Relaxed structures: WHf3S8

In WHf3S8, every S atom was replaced by O, Se or Te. Each began in the structure of WHf3S8, and the atoms and the lattice relaxed within its symmetry.

WHf3S8 (P-6m2), relaxed in r2SCAN+rVV10 (our DFT code):
{"group": "P-6m2", "cell": {"a": 3.432, "c": 24.848}, "sites": [["Hf", "1a", 0, 0, 0], ["Hf", "2h", "1/3", "2/3", 0.2526], ["S", "2g", 0, 0, 0.1893], ["S", "2g", 0, 0, 0.3163], ["S", "2h", "1/3", "2/3", 0.0635], ["S", "2h", "1/3", "2/3", 0.4403], ["W", "1b", 0, 0, 0.5]]}

WHf3S8 (P-6m2), relaxed in optB88-vdW (CP2K):
{"group": "P-6m2", "cell": {"a": 3.442, "c": 24.704}, "sites": [["Hf", "1a", 0, 0, 0], ["Hf", "2h", "1/3", "2/3", 0.2524], ["S", "2g", 0, 0, 0.1882], ["S", "2g", 0, 0, 0.317], ["S", "2h", "1/3", "2/3", 0.0644], ["S", "2h", "1/3", "2/3", 0.4392], ["W", "1b", 0, 0, 0.5]]}

WHf3O8 (P-6m2), unstable to distortion according to a learned potential, relaxed in rVV10 (our DFT code):
{"group": "P-6m2", "cell": {"a": 3.075, "c": 18.849}, "sites": [["Hf", "1a", 0, 0, 0], ["Hf", "2h", "1/3", "2/3", 0.2483], ["O", "2g", 0, 0, 0.186], ["O", "2g", 0, 0, 0.3109], ["O", "2h", "1/3", "2/3", 0.0624], ["O", "2h", "1/3", "2/3", 0.4368], ["W", "1b", 0, 0, 0.5]]}

WHf3Se8 (P-6m2), relaxed in rVV10 (our DFT code):
{"group": "P-6m2", "cell": {"a": 3.616, "c": 26.095}, "sites": [["Hf", "1a", 0, 0, 0], ["Hf", "2h", "1/3", "2/3", 0.2526], ["Se", "2g", 0, 0, 0.1871], ["Se", "2g", 0, 0, 0.3185], ["Se", "2h", "1/3", "2/3", 0.0657], ["Se", "2h", "1/3", "2/3", 0.4383], ["W", "1b", 0, 0, 0.5]]}

WHf3Te8 (P-6m2), relaxed in rVV10 (our DFT code):
{"group": "P-6m2", "cell": {"a": 3.864, "c": 28.041}, "sites": [["Hf", "1a", 0, 0, 0], ["Hf", "2h", "1/3", "2/3", 0.2529], ["Te", "2g", 0, 0, 0.1861], ["Te", "2g", 0, 0, 0.32], ["Te", "2h", "1/3", "2/3", 0.067], ["Te", "2h", "1/3", "2/3", 0.4382], ["W", "1b", 0, 0, 0.5]]}

WHf3Te8 (P-6m2), relaxed in optB88-vdW (CP2K):
{"group": "P-6m2", "cell": {"a": 3.857, "c": 28.573}, "sites": [["Hf", "1a", 0, 0, 0], ["Hf", "2h", "1/3", "2/3", 0.2534], ["Te", "2g", 0, 0, 0.1881], ["Te", "2g", 0, 0, 0.319], ["Te", "2h", "1/3", "2/3", 0.0655], ["Te", "2h", "1/3", "2/3", 0.4392], ["W", "1b", 0, 0, 0.5]]}

WHf3Se8 (P-6m2), held on the lattice of WHf3S8, relaxed in r2SCAN+rVV10 (our DFT code):
{"group": "P-6m2", "cell": {"a": 3.431, "c": 24.843}, "sites": [["Hf", "1a", 0, 0, 0], ["Hf", "2h", "1/3", "2/3", 0.2522], ["Se", "2g", 0, 0, 0.1837], ["Se", "2g", 0, 0, 0.3211], ["Se", "2h", "1/3", "2/3", 0.0687], ["Se", "2h", "1/3", "2/3", 0.4354], ["W", "1b", 0, 0, 0.5]]}

WHf3Se8 (P-6m2), held on the lattice of WHf3S8, relaxed in rVV10 (our DFT code):
{"group": "P-6m2", "cell": {"a": 3.473, "c": 24.722}, "sites": [["Hf", "1a", 0, 0, 0], ["Hf", "2h", "1/3", "2/3", 0.2519], ["Se", "2g", 0, 0, 0.1821], ["Se", "2g", 0, 0, 0.3222], ["Se", "2h", "1/3", "2/3", 0.0701], ["Se", "2h", "1/3", "2/3", 0.434], ["W", "1b", 0, 0, 0.5]]}
